Crystal record: ScTiPd (P-62m)

This crystal was built from ScTiNi (P-62m) by replacing Ni by Pd.

How was it computed?
We optimised the atoms and lattice with plane-wave r2SCAN in our DFT code, keeping the symmetry. We then ran the hybrid HSE06 (our DFT code) on the result. For comparison we relaxed it with PBEsol (our DFT code) and the machine-learned potential PET-OMat-S.

Computing times, on virtual CPUs of a shared AMD EPYC server
Method | k-points | One run
r2SCAN (our DFT code) | 6×6×8 | 2.5 min on 1 CPU
r2SCAN (VASP) | 6×6×8 | not given
PBEsol (our DFT code) | 6×6×8 | 84 s on 1 CPU
r2SCAN+rVV10 (our DFT code) | 6×6×8 | 1.9 min on 1 CPU
HSE06 (our DFT code) | 6×6×8 | 2.7 min on 8 CPUs
PET-OMat-S | n/a | under 1 s on 1 CPU
PBEsol+DMFT (w2dynamics) | 8×6×6 | not given
One run is the wall time to compute the 9-atom cell from scratch, at fixed geometry with those k-points, plus any analysis of its bands, orbitals and charges, which differs between methods. DMFT's k-points and times are for primitive cells, which can have fewer atoms, and one run covers its bands and all the iterations of its loop.

HSE06 tends to make a metal's bands too wide and its moments too large, so a GGA is often nearer to measurement. The density of states is a broadened average over interpolated bands, and can be 20% or more from the value at the Fermi level itself.

Where are the atoms?
{"space_group": "P-62m (No. 189)", "abc_angstrom": [6.564, 6.564, 4.5], "angles": [90, 90, 120], "sites": [["Sc", "3f", 0, 0.5821, 0], ["Ti", "3g", 0, 0.2505, 0.5], ["Pd", "1a", 0, 0, 0], ["Pd", "2d", 0.3333, 0.6667, 0.5]]}

What does the calculation predict?
Property | r2SCAN | HSE06 | PBEsol | PET-OMat-S
Formation energy (eV/atom) | −0.517 | n/a | −0.490 | −0.478
Volume per atom (Å³) | 18.66 | n/a | 18.15 | 18.93
Bulk modulus (GPa) | n/a | n/a | n/a | 104
Density of states at E_F (states/eV per atom) | 0.79 | 0.53 | 0.92 | n/a

It has no band gap in r2SCAN, and the states at the Fermi level are mainly Ti d and Sc d. It has none in HSE06 either. Dynamical mean-field theory (PBEsol+DMFT in w2dynamics; U = 5.1 eV and J = 0.7 eV on Pd d; U = 3.7 eV and J = 0.57 eV on Ti d) describes the paramagnet at 600 K. Such results depend on U and J. The paramagnet is a Fermi liquid. It has a mass enhancement of 1.2 and no large unscreened d moment.

What is known of its stability?
At 0 K, PET-OMat-S finds no imaginary vibration in a supercell of 72 atoms.